Relaxed structures: BaCaN12

In BaCaN12, every N atom was replaced by P or As. Each began in the structure of BaCaN12, and the atoms and the lattice relaxed within its symmetry.

BaCaN12 (Pm), relaxed in r2SCAN (our DFT code):
{"group": "Pm", "cell": {"a": 5.42, "b": 4.048, "c": 9.48, "beta": 100.71}, "sites": [["Ba", "1a", 0.8088, 0, 0.7777], ["Ca", "1b", 0.1596, 0.5, 0.2131], ["N", "1a", 0.2531, 0, 0.5201], ["N", "1a", 0.2554, 0, 0.3961], ["N", "1a", 0.2558, 0, 0.6439], ["N", "1a", 0.4492, 0, 0.1349], ["N", "1a", 0.6588, 0, 0.1225], ["N", "1a", 0.8707, 0, 0.1088], ["N", "1b", 0.1279, 0.5, 0.9278], ["N", "1b", 0.3349, 0.5, 0.9057], ["N", "1b", 0.5401, 0.5, 0.8867], ["N", "1b", 0.7272, 0.5, 0.5728], ["N", "1b", 0.764, 0.5, 0.4542], ["N", "1b", 0.7944, 0.5, 0.3358]]}

BaCaN12 (Pm), relaxed in vdW-DF-cx (VASP):
{"group": "Pm", "cell": {"a": 5.398, "b": 4.008, "c": 9.45, "beta": 100.42}, "sites": [["Ba", "1a", 0.8133, 0, 0.7789], ["Ca", "1b", 0.1582, 0.5, 0.2121], ["N", "1a", 0.2493, 0, 0.3958], ["N", "1a", 0.2547, 0, 0.5223], ["N", "1a", 0.2645, 0, 0.6485], ["N", "1a", 0.4435, 0, 0.1338], ["N", "1a", 0.6562, 0, 0.1209], ["N", "1a", 0.8711, 0, 0.1068], ["N", "1b", 0.1267, 0.5, 0.9276], ["N", "1b", 0.3372, 0.5, 0.9058], ["N", "1b", 0.5462, 0.5, 0.8873], ["N", "1b", 0.7333, 0.5, 0.5752], ["N", "1b", 0.7617, 0.5, 0.4532], ["N", "1b", 0.7842, 0.5, 0.3316]]}

BaCaN12 (Pm), relaxed in optB88-vdW (CP2K):
{"group": "Pm", "cell": {"a": 5.415, "b": 4.091, "c": 9.507, "beta": 101.56}, "sites": [["Ba", "1a", 0.8097, 0, 0.7774], ["Ca", "1b", 0.1638, 0.5, 0.2143], ["N", "1a", 0.2532, 0, 0.5202], ["N", "1a", 0.2557, 0, 0.6464], ["N", "1a", 0.2581, 0, 0.3943], ["N", "1a", 0.4455, 0, 0.1348], ["N", "1a", 0.6593, 0, 0.1219], ["N", "1a", 0.8754, 0, 0.1071], ["N", "1b", 0.1254, 0.5, 0.9311], ["N", "1b", 0.3362, 0.5, 0.908], ["N", "1b", 0.5454, 0.5, 0.8886], ["N", "1b", 0.7203, 0.5, 0.5721], ["N", "1b", 0.7607, 0.5, 0.4521], ["N", "1b", 0.7914, 0.5, 0.3316]]}

BaCaAs12 (Pm), unstable to distortion according to a learned potential, relaxed in PBEsol (our DFT code):
{"group": "Pm", "cell": {"a": 6.54, "b": 4.942, "c": 10.604, "beta": 107.38}, "sites": [["As", "1a", 0.1002, 0, 0.9747], ["As", "1a", 0.1591, 0, 0.7477], ["As", "1a", 0.2202, 0, 0.4837], ["As", "1a", 0.6016, 0, 0.4902], ["As", "1a", 0.6127, 0, 0.0705], ["As", "1a", 0.9985, 0, 0.2236], ["As", "1b", 0.0175, 0.5, 0.6957], ["As", "1b", 0.1641, 0.5, 0.4981], ["As", "1b", 0.6057, 0.5, 0.9815], ["As", "1b", 0.6154, 0.5, 0.5844], ["As", "1b", 0.9032, 0.5, 0.2776], ["As", "1b", 0.9666, 0.5, 0.9502], ["Ba", "1b", 0.3927, 0.5, 0.2389], ["Ca", "1a", 0.6425, 0, 0.7833]]}

BaCaAs12 (Pm), unstable to distortion according to a learned potential, relaxed in optB88-vdW (CP2K):
{"group": "Pm", "cell": {"a": 6.748, "b": 5.087, "c": 10.894, "beta": 106.6}, "sites": [["As", "1a", 0.3431, 0, 0.5041], ["As", "1a", 0.3643, 0, 0.28], ["As", "1a", 0.3709, 0, 0.9747], ["As", "1a", 0.6747, 0, 0.6936], ["As", "1a", 0.9693, 0, 0.5879], ["As", "1a", 0.9891, 0, 0.9535], ["As", "1b", 0.2143, 0.5, 0.2243], ["As", "1b", 0.2728, 0.5, 0.4803], ["As", "1b", 0.4513, 0.5, 0.0717], ["As", "1b", 0.5912, 0.5, 0.7523], ["As", "1b", 0.8688, 0.5, 0.9641], ["As", "1b", 0.9061, 0.5, 0.492], ["Ba", "1a", 0.8349, 0, 0.238], ["Ca", "1b", 0.1492, 0.5, 0.7837]]}
